Crystal record: Zr2SiGe (P21/c)

This crystal was built from ZrSi (Pnma) by making a 2 + 2 superlattice of Si and Ge (010) planes.

Method
The geometry is from r2SCAN (VASP, 500 eV cutoff) under symmetry constraints. Values from PBEsol (VASP) and the machine-learned potential PET-MAD-S 1.6 follow a separate relaxation.

Computing times, on virtual CPUs of a shared Intel Xeon server
Method | k-points | One run
r2SCAN (VASP) | 6×5×5 | not given
r2SCAN (GPAW) | 6×5×5 | 11 min on 8 CPUs
PBEsol (VASP) | 6×5×5 | not given
MS-PBEl (VASP) | 6×5×5 | not given
PET-MAD-S 1.6 | n/a | under 1 s on 1 CPU
One run is the wall time to compute the 16-atom cell from scratch, at fixed geometry with those k-points, plus any analysis of its bands, orbitals and charges, which differs between methods.

The density of states is a broadened average over interpolated bands, and can be 20% or more from the value at the Fermi level itself. The k-mesh alone can make changes of about 3% in the density of states, so its trend here is hardly resolved.

Properties
Property | r2SCAN | PBEsol | PET-MAD-S 1.6
Formation energy (eV/atom) | −0.927 | −0.960 | −0.932
Volume per atom (Å³) | 18.21 | 17.81 | 18.27
Bulk modulus (GPa) | n/a | n/a | 122
Density of states within 0.4 eV of E_F (states/eV per atom) | 0.29 | 0.31 | n/a

It has no band gap in r2SCAN, and the states at the Fermi level are mainly Zr d.

Stability
At 0 K, PET-MAD-S 1.6 finds no imaginary vibration in a supercell of 32 atoms.

Structure
data_Zr2SiGe
_symmetry_space_group_name_H-M 'P21/c'
_symmetry_Int_Tables_number 14
_cell_length_a 7.711
_cell_length_b 5.358
_cell_length_c 7.05
_cell_angle_alpha 90
_cell_angle_beta 90.02
_cell_angle_gamma 90
loop_
_atom_site_label
_atom_site_fract_x
_atom_site_fract_y
_atom_site_fract_z
Ge1 0.3724 0.3505 0.046
Si1 0.8777 0.3604 0.0432
Zr1 0.6295 0.3686 0.3221
Zr2 0.1207 0.376 0.3246